Relaxed structures: GaBiO4

Shear strain was applied to GaBiO4 between [100] and [001]. The strain is the decrease of the right angle between them, in hundredths of a radian. Indices refer to the conventional cell of the ordered crystal (Cmmm). On the tetragonal axes of the simpler crystal in which Ga and Bi aren't told apart, [001] is of the type <001> and [100] is of the type <110>. Only the atoms relaxed in the strained cells.

GaBiO4 (Cmmm), relaxed in BEEF-vdW (VASP):
{"group": "Cmmm", "cell": {"a": 6.679, "b": 6.82, "c": 3.276}, "sites": [["Bi", "2a", 0, 0, 0], ["Ga", "2c", 0, 0.5, 0.5], ["O", "4g", 0.1832, 0.5, 0], ["O", "4j", 0, 0.2051, 0.5]]}

GaBiO4 (Cmmm), relaxed in LDA (GPAW):
{"group": "Cmmm", "cell": {"a": 6.507, "b": 6.656, "c": 3.204}, "sites": [["Bi", "2a", 0, 0, 0], ["Ga", "2c", 0, 0.5, 0.5], ["O", "4g", 0.1852, 0.5, 0], ["O", "4j", 0, 0.2031, 0.5]]}

GaBiO4 (Cmmm), relaxed in SCAN (VASP):
{"group": "Cmmm", "cell": {"a": 6.579, "b": 6.711, "c": 3.227}, "sites": [["Bi", "2a", 0, 0, 0], ["Ga", "2c", 0, 0.5, 0.5], ["O", "4g", 0.1828, 0.5, 0], ["O", "4j", 0, 0.2067, 0.5]]}

GaBiO4 (Cmmm), +2.25% shear strain between [100] and [001], relaxed in r2SCAN (our DFT code):
{"group": "C2/m", "cell": {"a": 6.555, "b": 6.685, "c": 3.218, "beta": 91.29}, "sites": [["Bi", "2a", 0, 0, 0], ["Ga", "2d", 0, 0.5, 0.5], ["O", "4h", 0, 0.2054, 0.5], ["O", "4i", 0.1845, 0.5, 0.9999]]}

GaBiO4 (Cmmm), +2.25% shear strain between [100] and [001], relaxed in PBEsol (VASP):
{"group": "C2/m", "cell": {"a": 6.572, "b": 6.709, "c": 3.233, "beta": 91.29}, "sites": [["Bi", "2a", 0, 0, 0], ["Ga", "2d", 0, 0.5, 0.5], ["O", "4h", 0, 0.2057, 0.5], ["O", "4i", 0.1831, 0.5, 0.0002]]}

GaBiO4 (Cmmm), +2.25% shear strain between [100] and [001], relaxed in BEEF-vdW (VASP):
{"group": "C2/m", "cell": {"a": 6.679, "b": 6.82, "c": 3.276, "beta": 91.29}, "sites": [["Bi", "2a", 0, 0, 0], ["Ga", "2d", 0, 0.5, 0.5], ["O", "4h", 0, 0.2051, 0.5], ["O", "4i", 0.1833, 0.5, 0.9988]]}

GaBiO4 (Cmmm), +2.25% shear strain between [100] and [001], relaxed in SCAN (VASP):
{"group": "C2/m", "cell": {"a": 6.58, "b": 6.711, "c": 3.228, "beta": 91.29}, "sites": [["Bi", "2a", 0, 0, 0], ["Ga", "2d", 0, 0.5, 0.5], ["O", "4h", 0, 0.2067, 0.5], ["O", "4i", 0.1829, 0.5, 0.0005]]}

GaBiO4 (Cmmm), +2.25% shear strain between [100] and [001], relaxed in HSE06 (our DFT code):
{"group": "C2/m", "cell": {"a": 6.529, "b": 6.691, "c": 3.194, "beta": 91.29}, "sites": [["Bi", "2a", 0, 0, 0], ["Ga", "2d", 0, 0.5, 0.5], ["O", "4h", 0, 0.203, 0.5], ["O", "4i", 0.186, 0.5, 0.9995]]}

GaBiO4 (Cmmm), +2.25% shear strain between [100] and [001], relaxed in HISS (our DFT code):
{"group": "C2/m", "cell": {"a": 6.48, "b": 6.621, "c": 3.171, "beta": 91.29}, "sites": [["Bi", "2a", 0, 0, 0], ["Ga", "2d", 0, 0.5, 0.5], ["O", "4h", 0, 0.2027, 0.5], ["O", "4i", 0.1875, 0.5, 0.9994]]}

GaBiO4 (Cmmm), +2.25% shear strain between [100] and [001], relaxed in LDA (CP2K):
{"group": "C2/m", "cell": {"a": 6.537, "b": 6.657, "c": 3.23, "beta": 91.29}, "sites": [["Bi", "2a", 0, 0, 0], ["Ga", "2d", 0, 0.5, 0.5], ["O", "4h", 0, 0.2061, 0.5], ["O", "4i", 0.1813, 0.5, 0.0006]]}

GaBiO4 (Cmmm), +4.5% shear strain between [100] and [001], relaxed in r2SCAN (our DFT code):
{"group": "C2/m", "cell": {"a": 6.556, "b": 6.685, "c": 3.219, "beta": 92.58}, "sites": [["Bi", "2a", 0, 0, 0], ["Ga", "2d", 0, 0.5, 0.5], ["O", "4h", 0, 0.2053, 0.5], ["O", "4i", 0.1846, 0.5, 0.9999]]}

GaBiO4 (Cmmm), +4.5% shear strain between [100] and [001], relaxed in PBEsol (VASP):
{"group": "C2/m", "cell": {"a": 6.573, "b": 6.709, "c": 3.234, "beta": 92.58}, "sites": [["Bi", "2a", 0, 0, 0], ["Ga", "2d", 0, 0.5, 0.5], ["O", "4h", 0, 0.2056, 0.5], ["O", "4i", 0.1832, 0.5, 0.0004]]}

GaBiO4 (Cmmm), +4.5% shear strain between [100] and [001], relaxed in BEEF-vdW (VASP):
{"group": "C2/m", "cell": {"a": 6.68, "b": 6.82, "c": 3.277, "beta": 92.58}, "sites": [["Bi", "2a", 0, 0, 0], ["Ga", "2d", 0, 0.5, 0.5], ["O", "4h", 0, 0.205, 0.5], ["O", "4i", 0.1834, 0.5, 0.9978]]}

GaBiO4 (Cmmm), +4.5% shear strain between [100] and [001], relaxed in SCAN (VASP):
{"group": "C2/m", "cell": {"a": 6.581, "b": 6.711, "c": 3.228, "beta": 92.58}, "sites": [["Bi", "2a", 0, 0, 0], ["Ga", "2d", 0, 0.5, 0.5], ["O", "4h", 0, 0.2066, 0.5], ["O", "4i", 0.183, 0.5, 0.0009]]}

GaBiO4 (Cmmm), +4.5% shear strain between [100] and [001], relaxed in HSE06 (our DFT code):
{"group": "C2/m", "cell": {"a": 6.531, "b": 6.691, "c": 3.195, "beta": 92.58}, "sites": [["Bi", "2a", 0, 0, 0], ["Ga", "2d", 0, 0.5, 0.5], ["O", "4h", 0, 0.203, 0.5], ["O", "4i", 0.1862, 0.5, 0.9991]]}

GaBiO4 (Cmmm), +4.5% shear strain between [100] and [001], relaxed in HISS (our DFT code):
{"group": "C2/m", "cell": {"a": 6.481, "b": 6.621, "c": 3.172, "beta": 92.58}, "sites": [["Bi", "2a", 0, 0, 0], ["Ga", "2d", 0, 0.5, 0.5], ["O", "4h", 0, 0.2026, 0.5], ["O", "4i", 0.1877, 0.5, 0.9989]]}

GaBiO4 (Cmmm), +4.5% shear strain between [100] and [001], relaxed in LDA (CP2K):
{"group": "C2/m", "cell": {"a": 6.538, "b": 6.657, "c": 3.23, "beta": 92.58}, "sites": [["Bi", "2a", 0, 0, 0], ["Ga", "2d", 0, 0.5, 0.5], ["O", "4h", 0, 0.2061, 0.5], ["O", "4i", 0.1814, 0.5, 0.0012]]}

GaBiO4 (Cmmm), +6.75% shear strain between [100] and [001], relaxed in r2SCAN (our DFT code):
{"group": "C2/m", "cell": {"a": 6.558, "b": 6.685, "c": 3.22, "beta": 93.87}, "sites": [["Bi", "2a", 0, 0, 0], ["Ga", "2d", 0, 0.5, 0.5], ["O", "4h", 0, 0.2053, 0.5], ["O", "4i", 0.1848, 0.5, 0.0001]]}

GaBiO4 (Cmmm), +6.75% shear strain between [100] and [001], relaxed in PBEsol (VASP):
{"group": "C2/m", "cell": {"a": 6.575, "b": 6.709, "c": 3.235, "beta": 93.87}, "sites": [["Bi", "2a", 0, 0, 0], ["Ga", "2d", 0, 0.5, 0.5], ["O", "4h", 0, 0.2056, 0.5], ["O", "4i", 0.1834, 0.5, 0.0009]]}

GaBiO4 (Cmmm), +6.75% shear strain between [100] and [001], relaxed in BEEF-vdW (VASP):
{"group": "C2/m", "cell": {"a": 6.683, "b": 6.82, "c": 3.278, "beta": 93.87}, "sites": [["Bi", "2a", 0, 0, 0], ["Ga", "2d", 0, 0.5, 0.5], ["O", "4h", 0, 0.2049, 0.5], ["O", "4i", 0.1837, 0.5, 0.9973]]}

GaBiO4 (Cmmm), +6.75% shear strain between [100] and [001], relaxed in LDA (GPAW):
{"group": "C2/m", "cell": {"a": 6.511, "b": 6.657, "c": 3.205, "beta": 93.87}, "sites": [["Bi", "2a", 0, 0, 0], ["Ga", "2d", 0, 0.5, 0.5], ["O", "4h", 0, 0.2032, 0.5], ["O", "4i", 0.1856, 0.5, 0.0067]]}

GaBiO4 (Cmmm), +6.75% shear strain between [100] and [001], relaxed in SCAN (VASP):
{"group": "C2/m", "cell": {"a": 6.583, "b": 6.711, "c": 3.229, "beta": 93.87}, "sites": [["Bi", "2a", 0, 0, 0], ["Ga", "2d", 0, 0.5, 0.5], ["O", "4h", 0, 0.2066, 0.5], ["O", "4i", 0.1832, 0.5, 0.0018]]}

GaBiO4 (Cmmm), +6.75% shear strain between [100] and [001], relaxed in HSE06 (our DFT code):
{"group": "C2/m", "cell": {"a": 6.533, "b": 6.691, "c": 3.196, "beta": 93.87}, "sites": [["Bi", "2a", 0, 0, 0], ["Ga", "2d", 0, 0.5, 0.5], ["O", "4h", 0, 0.2029, 0.5], ["O", "4i", 0.1864, 0.5, 0.999]]}

GaBiO4 (Cmmm), +6.75% shear strain between [100] and [001], relaxed in HISS (our DFT code):
{"group": "C2/m", "cell": {"a": 6.483, "b": 6.621, "c": 3.173, "beta": 93.87}, "sites": [["Bi", "2a", 0, 0, 0], ["Ga", "2d", 0, 0.5, 0.5], ["O", "4h", 0, 0.2026, 0.5], ["O", "4i", 0.1879, 0.5, 0.9986]]}
